Relaxed structures: NbS2

In NbS2, a fraction x of the Nb atoms was replaced by W. Every composition used one cell of 12 atoms with 4 of these sites, and the atoms and the lattice relaxed.

NbS2 (R-3m), relaxed in BEEF-vdW (VASP):
{"group": "R-3m", "cell": {"a": 3.384, "c": 19.34}, "sites": [["Nb", "3a", 0, 0, 0], ["S", "6c", 0, 0, 0.2537]]}

NbS2 (R-3m), relaxed in LDA (SIESTA):
{"group": "R-3m", "cell": {"a": 3.302, "c": 17.68}, "sites": [["Nb", "3a", 0, 0, 0], ["S", "6c", 0, 0, 0.2459]]}

Nb3WS8 (R-3m), relaxed in rVV10 (our DFT code) (doubtful: two programs disagree under rVV10):
{"group": "R-3m", "cell": {"a": 6.728, "c": 18.273}, "sites": [["Nb", "9e", 0, 0.5, 0], ["S", "6c", 0, 0, 0.2473], ["S", "18h", 0.0055, 0.5028, 0.7518], ["W", "3a", 0, 0, 0]]}

Nb3WS8 (R-3m), relaxed in BEEF-vdW (VASP):
{"group": "R-3m", "cell": {"a": 6.68, "c": 19.323}, "sites": [["Nb", "9e", 0, 0.5, 0], ["S", "6c", 0, 0, 0.2523], ["S", "18h", 0.0055, 0.5028, 0.7467], ["W", "3a", 0, 0, 0]]}

Nb3WS8 (R-3m), relaxed in LDA (SIESTA):
{"group": "R-3m", "cell": {"a": 6.513, "c": 17.667}, "sites": [["Nb", "9e", 0, 0.5, 0], ["S", "6c", 0, 0, 0.2443], ["S", "18h", 0.0057, 0.5028, 0.7546], ["W", "3a", 0, 0, 0]]}

NbWS4 (P2/m), relaxed in BEEF-vdW (VASP):
{"group": "P2/m", "cell": {"a": 5.706, "b": 3.292, "c": 6.742, "beta": 106.39}, "sites": [["Nb", "1e", 0.5, 0.5, 0], ["S", "2m", 0.2468, 0, 0.7567], ["S", "2n", 0.2416, 0.5, 0.2401], ["W", "1a", 0, 0, 0]]}

NbWS4 (P2/m), relaxed in HSE06+D3(BJ) (our DFT code):
{"group": "P2/m", "cell": {"a": 5.542, "b": 3.203, "c": 6.162, "beta": 107.59}, "sites": [["Nb", "1e", 0.5, 0.5, 0], ["S", "2m", 0.2387, 0, 0.732], ["S", "2n", 0.25, 0.5, 0.2643], ["W", "1a", 0, 0, 0]]}

NbWS4 (P2/m), relaxed in LDA (SIESTA):
{"group": "P2/m", "cell": {"a": 5.57, "b": 3.213, "c": 6.178, "beta": 107.45}, "sites": [["Nb", "1e", 0.5, 0.5, 0], ["S", "2m", 0.2387, 0, 0.7323], ["S", "2n", 0.2491, 0.5, 0.2641], ["W", "1a", 0, 0, 0]]}

NbW3S8 (R-3m), unstable to distortion according to a learned potential, relaxed in rVV10 (our DFT code) (doubtful: two programs disagree under rVV10):
{"group": "R-3m", "cell": {"a": 6.552, "c": 18.442}, "sites": [["Nb", "3a", 0, 0, 0], ["S", "6c", 0, 0, 0.2485], ["S", "18h", 0.0051, 0.5026, 0.2473], ["W", "9e", 0, 0.5, 0]]}

NbW3S8 (R-3m), unstable to distortion according to a learned potential, relaxed in BEEF-vdW (VASP):
{"group": "R-3m", "cell": {"a": 6.496, "c": 19.623}, "sites": [["Nb", "3b", 0, 0, 0.5], ["S", "6c", 0, 0, 0.246], ["S", "18h", 0.0051, 0.5026, 0.7528], ["W", "9d", 0, 0.5, 0.5]]}

NbW3S8 (R-3m), unstable to distortion according to a learned potential, relaxed in LDA (SIESTA):
{"group": "R-3m", "cell": {"a": 6.346, "c": 17.66}, "sites": [["Nb", "3b", 0, 0, 0.5], ["S", "6c", 0, 0, 0.2551], ["S", "18h", 0.0052, 0.5026, 0.7438], ["W", "9d", 0, 0.5, 0.5]]}

WS2 (R-3m), relaxed in BEEF-vdW (VASP):
{"group": "R-3m", "cell": {"a": 3.22, "c": 19.464}, "sites": [["S", "6c", 0, 0, 0.2524], ["W", "3a", 0, 0, 0]]}

WS2 (R-3m), relaxed in HSE06+D3(BJ) (our DFT code):
{"group": "R-3m", "cell": {"a": 3.114, "c": 17.619}, "sites": [["S", "6c", 0, 0, 0.2433], ["W", "3a", 0, 0, 0]]}

WS2 (R-3m), relaxed in LDA (SIESTA):
{"group": "R-3m", "cell": {"a": 3.132, "c": 17.573}, "sites": [["S", "6c", 0, 0, 0.2429], ["W", "3a", 0, 0, 0]]}
